Trigonal Ti3C2N from first principles

This crystal was modelled from Zr3C2N (P-3m1) by replacing Zr by Ti.

The geometry is from r2SCAN (our DFT code, 500 eV cutoff) under symmetry constraints. Values from PBEsol (our DFT code) follow a separate relaxation.

Computing times, on virtual CPUs of a shared AMD EPYC server
Method | k-points | One run
r2SCAN (our DFT code) | 13×13×5 | 27 s on 1 CPU
PBEsol (our DFT code) | 13×13×5 | 14 s on 1 CPU
r2SCAN-L (VASP) | 13×13×5 | not given
r2SCAN+SOC (our DFT code) | 13×13×5 | 43 s on 1 CPU
HSE06 (our DFT code) | 11×11×4 | 51 s on 2 CPUs
HSE12s (our DFT code) | 11×11×4 | 50 s on 2 CPUs
RPA@r2SCAN (VASP) | n/a | not given
One run is the wall time to compute the 6-atom cell from scratch, at fixed geometry with those k-points, plus any analysis of its bands, orbitals and charges, which differs between methods. The RPA's time for a cell covers about twenty starts of its program, on the primitive cell and several k-meshes, which count as one run.

The formation energy's elemental references include diamond-cubic C. The plasma energy is the unscreened one, from the bands' slopes on the Fermi surface, which was sampled on a fine grid of its own, and not on the k-mesh. It is not the plasmon's energy, which is shifted by transitions between bands. Among metals that have been measured, Drude fits to optical data mostly come within 10% of such values for simple and noble metals. They are up to about 40% lower for transition metals and their compounds, and lower still for strongly correlated ones. The mean over directions is a root mean square. The resistivity is only the part that phonons cause in a perfect, ordered crystal, by the Boltzmann equation with harmonic phonons and no thermal expansion. In tests, half of 74 compounds measured 1.1 to 2 times r2SCAN's value, or 1.2 to 2.1 times PBEsol's, in part from their defects. A quarter measured more, carbides often several times as much, and a few about a third less than was computed. The mean over directions is the inverse of the mean conductivity, and is near a polycrystal's value.

The crystal is trigonal (P-3m1). Its primitive cell in extended XYZ format, in Å:
6
Lattice="3.0361 0 0 -1.5181 2.6294 0 0 0 7.4495" pbc="T T T"
C 0 1.753 6.18
C 1.518 0.876 1.27
N 0 0 3.725
Ti 0 0 0
Ti 0 1.753 2.459
Ti 1.518 0.876 4.99

Property | Method and value
Formation energy (eV/atom) | r2SCAN gives −1.382, PBEsol gives −1.288
Volume per atom (Å³) | r2SCAN gives 9.91, PBEsol gives 9.69
Resistivity from phonons at 300 K (mean over directions), in μΩ cm | r2SCAN gives 12.4, PBEsol gives 12.0
Drude plasma energy (mean over directions), in eV | r2SCAN gives 5.09, PBEsol gives 5.10

It has no band gap in r2SCAN, and the states at the Fermi level are mainly Ti d. It has none in HSE06 or HSE12s either.

At 0 K, r2SCAN finds no imaginary vibration in a supercell of 300 atoms. The RPA's numerical error is about 5 meV per atom in a crystal with a clear gap and 15 in one without, or at times three times that, so it doesn't resolve smaller differences. In RPA@r2SCAN (VASP), at the r2SCAN geometry, this crystal's formation energy from the elements is −1.229 eV/atom.